Relaxed structures: ZrTiSi4

One point defect at a time was put into ZrTiSi4: Si vacancy (next to 9 Si, 2 Ti and 3 Zr); B interstitial. The perfect cell has 36 atoms. Its lattice was held, and the atoms relaxed.

A neutral Si vacancy (next to 9 Si, 2 Ti and 3 Zr) in ZrTiSi4 (F222), 36-atom cell, relaxed in PBEsol:
35
Lattice="0 8.4204 0 7.3847 0 4.3636 7.3847 0 -4.3636" pbc="T T T"
Si 7.367 1.353 -4.351
Si 7.375 7.069 -4.353
Si 8.646 0.759 -2.164
Ti 6.154 2.099 -2.182
Si 8.614 3.425 -2.169
Si 6.154 4.99 -2.182
Si 11.07 5.02 -2.183
Ti 3.694 6.341 -2.16
Ti 8.614 6.341 -2.204
Si 6.154 7.649 -2.182
Zr 2.462 0.018 0
Si 4.941 1.353 -0.012
Si 9.846 1.433 0
Si 7.398 2.846 0.002
Si 12.295 2.846 -0.002
Si 2.462 2.87 0
Zr 4.925 4.215 0.001
Zr 9.846 4.308 0
Si 2.462 5.574 0
Si 7.393 5.564 -0.007
Si 12.299 5.564 0.007
Si 4.933 7.069 -0.01
Zr 7.45 8.368 0.009
Zr 12.243 8.368 -0.009
Si 3.724 7.605 2.103
Si 6.154 0.761 2.182
Si 11.046 0.759 2.164
Ti 3.699 2.089 2.176
Ti 8.609 2.089 2.187
Si 6.154 3.412 2.182
Si 11.078 3.425 2.169
Si 8.622 5.02 2.183
Ti 6.154 6.292 2.182
Si 8.584 7.605 2.26
Zr 7.383 4.215 4.363

A neutral B interstitial in ZrTiSi4 (F222), 36-atom cell, relaxed in PBEsol:
{"group": "C2", "cell": {"a": 14.769, "b": 8.727, "c": 8.42, "beta": 90.0}, "sites": [["B", "2a", 0, 0.6508, 0], ["Si", "4c", 0.0002, 0.9965, 0.6597], ["Si", "4c", 0.0043, 0.4799, 0.1754], ["Si", "4c", 0.0833, 0.2458, 0.4066], ["Si", "4c", 0.0836, 0.2418, 0.0876], ["Si", "4c", 0.0837, 0.7458, 0.5847], ["Si", "4c", 0.0989, 0.7638, 0.8795], ["Si", "4c", 0.1668, 0.4981, 0.3401], ["Si", "4c", 0.167, 0.4955, 0.6594], ["Si", "4c", 0.1677, 0.9957, 0.1612], ["Si", "4c", 0.1726, 0.0066, 0.8389], ["Si", "4c", 0.2495, 0.7526, 0.0888], ["Si", "4c", 0.2498, 0.747, 0.4055], ["Ti", "4c", 0.0814, 0.7455, 0.2448], ["Ti", "4c", 0.0843, 0.245, 0.7492], ["Ti", "4c", 0.2479, 0.2469, 0.2531], ["Zr", "2a", 0, 0.988, 0], ["Zr", "2b", 0, 0.4958, 0.5], ["Zr", "4c", 0.1625, 0.5014, 0.9994], ["Zr", "4c", 0.1668, 0.9971, 0.4999]]}
